Orthorhombic ZrV2TaSi8 from first principles

This crystal was derived from ZrTi2TaSi8 (C222; itself made from TiSi2 by substitution) by replacing Ti by V.

Method
r2SCAN: meta-GGA DFT (VASP), gave the structure
PET-OMat-S: machine-learned potential, relaxed for itself

Computing times, on virtual CPUs of a shared server
Method | k-points | One run
r2SCAN (VASP) | 8×8×4 | 3.9 min on 4 CPUs
PET-OMat-S | n/a | under 1 s on 1 CPU
One run is the wall time to compute the 12-atom cell from scratch, at fixed geometry with those k-points, plus any analysis of its bands, orbitals and charges, which differs between methods.

The density of states is a broadened average over interpolated bands, and can be 20% or more from the value at the Fermi level itself.

Structure
{"space_group": "C222 (No. 21)", "abc_angstrom": [4.736, 8.581, 8.33], "angles": [90, 90, 90], "sites": [["Si", "4i", 0, 0, 0.1625], ["Si", "4k", 0.25, 0.75, 0.1], ["Si", "4k", 0.25, 0.25, 0.5964], ["Si", "4j", 0, 0.5, 0.3447], ["V", "4k", 0.25, 0.25, 0.2534], ["Zr", "2b", 0, 0.5, 0], ["Ta", "2d", 0, 0, 0.5]]}

Properties
Property | r2SCAN | PET-OMat-S
Formation energy (eV/atom) | −0.382 | −0.434
Volume per atom (Å³) | 14.11 | 14.30
Bulk modulus (GPa) | n/a | 160
Density of states within 0.4 eV of E_F (states/eV per atom) | 0.34 | n/a

It has no band gap in r2SCAN, and the states at the Fermi level are mainly V d.

Stability
At 0 K, PET-OMat-S finds no imaginary vibration in a supercell of 48 atoms.